Relaxed structures: V2CuGa

Films of V2CuGa with (010) faces were cut to different thicknesses. Each has the bulk's composition, and bare surfaces. Indices refer to the conventional cell of the ordered crystal (P21/m). The in-plane lattice was held at the bulk's, and all atoms relaxed.

V2CuGa (P21/m), relaxed in r2SCAN+rVV10:
{"group": "P2_1/m", "cell": {"a": 3.967, "b": 3.154, "c": 8.339, "beta": 92.31}, "sites": [["Cu", "2e", 0.4601, 0.25, 0.622], ["Ga", "2e", 0.0382, 0.25, 0.3697], ["V", "2e", 0.0106, 0.75, 0.1205], ["V", "2e", 0.4889, 0.75, 0.8746]]}

The (010) surface of V2CuGa (P21/m), 4.7 Å film, relaxed in r2SCAN:
12
Lattice="8.3703 0.027 0 -0.1813 3.9791 0 0 0 16.1234" pbc="T T F"
Ga 3.136 0.195 6.41
Cu 5.097 1.793 6.554
V 0.896 2.048 6.686
V 7.222 3.967 6.709
V 1.1 0.066 8.062
V 7.206 1.972 8.062
Cu 3.064 2.195 8.062
Ga 5.029 3.795 8.062
V 0.896 2.048 9.437
V 7.222 3.967 9.414
Cu 5.097 1.793 9.569
Ga 3.136 0.195 9.713

The (010) surface of V2CuGa (P21/m), 4.7 Å film, relaxed in PBEsol:
12
Lattice="8.3488 -0.0001 0 -0.1937 3.9764 0 0 0 16.1234" pbc="T T F"
Ga 3.11 0.206 6.403
Cu 5.091 1.755 6.573
V 0.877 2.048 6.701
V 7.204 3.936 6.729
V 1.097 0.067 8.062
V 7.191 1.941 8.062
Cu 3.039 2.201 8.062
Ga 5.007 3.755 8.062
V 0.877 2.048 9.422
V 7.204 3.936 9.394
Cu 5.091 1.755 9.55
Ga 3.11 0.206 9.72

The (010) surface of V2CuGa (P21/m), 4.7 Å film, relaxed in r2SCAN+rVV10:
12
Lattice="8.336 0.0353 0 -0.1766 3.9633 0 0 0 16.1234" pbc="T T F"
Ga 3.131 0.178 6.406
Cu 5.071 1.813 6.547
V 0.898 2.039 6.682
V 7.192 3.96 6.703
V 1.099 0.063 8.062
V 7.173 1.973 8.062
Cu 3.057 2.171 8.062
Ga 5.009 3.804 8.062
V 0.898 2.039 9.441
V 7.192 3.96 9.42
Cu 5.071 1.813 9.577
Ga 3.131 0.178 9.717

The (010) surface of V2CuGa (P21/m), 6.2 Å film, relaxed in r2SCAN:
16
Lattice="8.3703 0.027 0 -0.1813 3.9791 0 0 0 17.685" pbc="T T F"
Ga 3.061 0.267 6.46
Cu 5.105 1.764 6.564
V 0.832 2.052 6.641
V 7.301 3.98 6.615
V 7.213 1.956 8.046
Ga 5.08 3.769 7.987
V 1.053 0.055 8.097
Cu 3.051 2.237 8.068
Cu 5.138 1.769 9.617
V 0.976 2.05 9.639
V 7.136 3.951 9.588
Ga 3.109 0.237 9.698
V 7.357 1.954 11.044
V 0.888 0.026 11.07
Cu 3.085 2.242 11.121
Ga 5.128 3.739 11.225

The (010) surface of V2CuGa (P21/m), 6.2 Å film, relaxed in PBEsol:
16
Lattice="8.3488 -0.0001 0 -0.1937 3.9764 0 0 0 17.685" pbc="T T F"
Ga 3.029 0.263 6.46
Cu 5.089 1.738 6.583
V 7.278 3.945 6.647
V 0.807 2.063 6.67
Ga 5.057 3.738 7.989
V 1.044 0.058 8.112
V 7.197 1.926 8.054
Cu 3.025 2.233 8.071
Cu 5.13 1.743 9.614
V 0.958 2.05 9.631
V 7.111 3.919 9.573
Ga 3.098 0.238 9.696
V 0.877 0.031 11.038
V 7.348 1.913 11.015
Cu 3.066 2.238 11.102
Ga 5.126 3.713 11.225

The (010) surface of V2CuGa (P21/m), 6.2 Å film, relaxed in r2SCAN+rVV10:
16
Lattice="8.336 0.0353 0 -0.1766 3.9633 0 0 0 17.685" pbc="T T F"
Ga 3.051 0.251 6.452
Cu 5.08 1.779 6.56
V 0.835 2.044 6.635
V 7.27 3.972 6.609
V 7.181 1.958 8.048
Ga 5.057 3.775 7.99
V 1.053 0.054 8.098
Cu 3.044 2.216 8.068
Cu 5.115 1.783 9.617
V 0.979 2.041 9.637
V 7.107 3.944 9.587
Ga 3.102 0.224 9.695
V 0.89 0.026 11.076
V 7.324 1.955 11.05
Cu 3.08 2.22 11.125
Ga 5.109 3.748 11.233

The (010) surface of V2CuGa (P21/m), 7.8 Å film, relaxed in r2SCAN:
20
Lattice="8.3703 0.027 0 -0.1813 3.9791 0 0 0 19.2467" pbc="T T F"
Ga 3.067 0.224 6.437
Cu 5.104 1.774 6.543
V 7.301 3.965 6.63
V 0.848 2.055 6.666
Ga 5.098 3.784 7.948
V 1.057 0.058 8.096
V 7.206 1.957 8.06
Cu 3.053 2.206 8.085
Ga 3.17 0.2 9.623
Cu 5.119 1.814 9.623
V 0.959 2.046 9.623
V 7.14 3.953 9.623
V 1.057 0.058 11.15
V 7.206 1.957 11.187
Cu 3.053 2.206 11.162
Ga 5.098 3.784 11.299
V 0.848 2.055 12.581
V 7.301 3.965 12.617
Cu 5.104 1.774 12.704
Ga 3.067 0.224 12.81

The (010) surface of V2CuGa (P21/m), 7.8 Å film, relaxed in PBEsol:
20
Lattice="8.3488 -0.0001 0 -0.1937 3.9764 0 0 0 19.2467" pbc="T T F"
Ga 3.043 0.23 6.441
Cu 5.096 1.741 6.575
V 0.823 2.059 6.7
V 7.283 3.936 6.675
Ga 5.08 3.747 7.966
V 1.054 0.059 8.115
V 7.188 1.926 8.082
Cu 3.029 2.208 8.085
Ga 3.155 0.203 9.623
Cu 5.102 1.779 9.623
V 0.948 2.046 9.623
V 7.12 3.919 9.623
V 1.054 0.059 11.132
V 7.188 1.926 11.164
Cu 3.029 2.208 11.162
Ga 5.08 3.747 11.281
V 0.823 2.059 12.546
V 7.283 3.936 12.572
Cu 5.096 1.741 12.672
Ga 3.043 0.23 12.806

The (010) surface of V2CuGa (P21/m), 7.8 Å film, relaxed in r2SCAN+rVV10:
20
Lattice="8.336 0.0353 0 -0.1766 3.9633 0 0 0 19.2467" pbc="T T F"
Ga 3.06 0.208 6.432
Cu 5.077 1.79 6.541
V 7.27 3.958 6.623
V 0.852 2.047 6.66
Ga 5.078 3.79 7.954
V 1.057 0.056 8.096
V 7.174 1.959 8.059
Cu 3.046 2.186 8.087
Ga 3.161 0.189 9.623
Cu 5.098 1.824 9.623
V 0.96 2.036 9.623
V 7.114 3.946 9.623
V 1.057 0.056 11.15
V 7.174 1.959 11.187
Cu 3.046 2.186 11.16
Ga 5.078 3.79 11.293
V 0.852 2.047 12.587
V 7.27 3.958 12.624
Cu 5.077 1.79 12.706
Ga 3.06 0.208 12.815

The (010) surface of V2CuGa (P21/m), 9.4 Å film, relaxed in r2SCAN+rVV10:
24
Lattice="8.336 0.0353 0 -0.1766 3.9633 0 0 0 20.8084" pbc="T T F"
Ga 3.051 0.191 6.425
Cu 5.064 1.797 6.541
V 0.824 2.034 6.632
V 7.257 3.953 6.612
Ga 5.063 3.796 7.955
V 1.05 0.044 8.073
V 7.158 1.96 8.064
Cu 3.034 2.17 8.058
Ga 3.108 0.175 9.604
Cu 5.09 1.832 9.635
V 0.962 2.033 9.629
V 7.122 3.946 9.602
V 1.038 0.052 11.206
V 7.197 1.966 11.18
Cu 3.069 2.167 11.173
Ga 5.051 3.824 11.204
Cu 5.125 1.829 12.75
V 1.001 2.038 12.744
V 7.11 3.955 12.735
Ga 3.096 0.203 12.853
V 0.902 0.046 14.196
V 7.335 1.964 14.177
Cu 3.096 2.202 14.268
Ga 5.109 3.807 14.383
